Relaxed structures: Hf3CN2

One point defect at a time was put into strained Hf3CN2: C-on-N antisite; Hf vacancy (next to 3 C and 3 N). The perfect cell has 24 atoms. Its lattice was held, and the atoms relaxed.

Hf3CN2 (P-3m1), under +0.8% of biaxial strain in the (0001) plane ({111} on the underlying cubic axes), relaxed in PBE (Quantum ESPRESSO):
{"group": "P-3m1", "cell": {"a": 3.274, "c": 7.88}, "sites": [["C", "1b", 0, 0, 0.5], ["Hf", "1a", 0, 0, 0], ["Hf", "2d", "1/3", "2/3", 0.6636], ["N", "2d", "1/3", "2/3", 0.1603]]}

A neutral C-on-N antisite in Hf3CN2 (P-3m1), under +0.8% of biaxial strain in the (0001) plane ({111} on the underlying cubic axes), 24-atom cell, relaxed in PBE (Quantum ESPRESSO):
{"group": "P3m1", "cell": {"a": 6.547, "c": 7.88}, "sites": [["C", "1a", 0, 0, 0.162], ["C", "1c", "2/3", "1/3", 0.5017], ["C", "3d", 0.1671, 0.3343, 0.5011], ["Hf", "1a", 0, 0, 0.6635], ["Hf", "1b", "1/3", "2/3", 0.3367], ["Hf", "1c", "2/3", "1/3", 0.0001], ["Hf", "3d", 0, 0.5, 0.6631], ["Hf", "3d", 0.1652, 0.3305, 0.0015], ["Hf", "3d", 0.3318, 0.1659, 0.3353], ["N", "1b", "1/3", "2/3", 0.8375], ["N", "3d", 0.0003, 0.5002, 0.1602], ["N", "3d", 0.3351, 0.1675, 0.8382]]}

A neutral Hf vacancy (next to 3 C and 3 N) in Hf3CN2 (P-3m1), under +0.8% of biaxial strain in the (0001) plane ({111} on the underlying cubic axes), 24-atom cell, relaxed in PBE (Quantum ESPRESSO):
{"group": "P3m1", "cell": {"a": 6.547, "c": 7.88}, "sites": [["C", "1c", "2/3", "1/3", 0.5006], ["C", "3d", 0.1719, 0.3438, 0.4941], ["Hf", "1b", "1/3", "2/3", 0.3308], ["Hf", "1c", "2/3", "1/3", 0.0072], ["Hf", "3d", 0.0019, 0.501, 0.6615], ["Hf", "3d", 0.1628, 0.3256, 0.989], ["Hf", "3d", 0.3256, 0.1628, 0.346], ["N", "1a", 0, 0, 0.1582], ["N", "1b", "1/3", "2/3", 0.8369], ["N", "3d", 0.0039, 0.5019, 0.1587], ["N", "3d", 0.3487, 0.1744, 0.8514]]}
